Relaxed structures: Cr2Nb2C3Si

In Cr2Nb2C3Si, every Nb atom was replaced by Ti, Zr or Ta. Each began in the structure of Cr2Nb2C3Si, and the atoms and the lattice relaxed within its symmetry.

Cr2Zr2C3Si (P3m1), held on the lattice of Cr2Nb2C3Si, spin-polarized, relaxed in LDA (GPAW):
{"group": "P3m1", "cell": {"a": 3.006, "c": 21.752}, "sites": [["C", "1a", 0, 0, 0.5217], ["C", "1a", 0, 0, 0.9848], ["C", "1b", "1/3", "2/3", 0.6173], ["C", "1b", "1/3", "2/3", 0.8872], ["C", "1c", "2/3", "1/3", 0.0815], ["C", "1c", "2/3", "1/3", 0.3941], ["Cr", "1a", 0, 0, 0.8492], ["Cr", "1b", "1/3", "2/3", 0.0362], ["Cr", "1c", "2/3", "1/3", 0.5691], ["Cr", "1c", "2/3", "1/3", 0.9374], ["Si", "1b", "1/3", "2/3", 0.2391], ["Si", "1c", "2/3", "1/3", 0.7717], ["Zr", "1a", 0, 0, 0.1421], ["Zr", "1a", 0, 0, 0.3346], ["Zr", "1a", 0, 0, 0.676], ["Zr", "1b", "1/3", "2/3", 0.458]]}
